Computed properties of Sc6InN7 (R-3m)

The starting structure is that of ScN (Fm-3m), with 1/7 of the Sc replaced by In in one ordered arrangement.

Method
VASP relaxed the cell in PBEsol, with PBE PAW potentials (N, Sc_sv, In_d), a 520 eV cutoff, Gaussian smearing of 0.02 eV. A copy was also relaxed with the machine-learned potential MACE-MPA-0.

Computing times, on virtual CPUs of a shared server
Method | k-points | One run
PBEsol (VASP) | 9×9×9 | 3 min on 6 CPUs
MACE-MPA-0 | n/a | under 1 s on 1 CPU
One run is the wall time to compute the 14-atom cell from scratch, at fixed geometry with those k-points, plus any analysis of its bands, orbitals and charges, which differs between methods.

Structure
The crystal is trigonal, R-3m (No. 166, hexagonal axes), with a = 3.188 Å, c = 54.348 Å. Its sites are N 3b (0, 0, 1/2), 6c (0, 0, 0.2140), 6c (0, 0, 0.0719), 6c (0, 0, 0.3587); Sc 6c (0, 0, 0.1430), 6c (0, 0, 0.4290), 6c (0, 0, 0.2852); In 3a (0, 0, 0). Sc has 6 N at 2.22 to 2.25 Å; In has 6 N at 2.30 Å.

Properties
Band gap (eV): PBEsol gives 0.17
Formation energy (eV/atom): PBEsol gives −1.757, MACE-MPA-0 gives −1.632
Volume per atom (Å³): PBEsol gives 11.39, MACE-MPA-0 gives 11.73
Bulk modulus (GPa): MACE-MPA-0 gives 185

Stability
At 0 K, MACE-MPA-0 finds no imaginary vibration in a supercell of 56 atoms.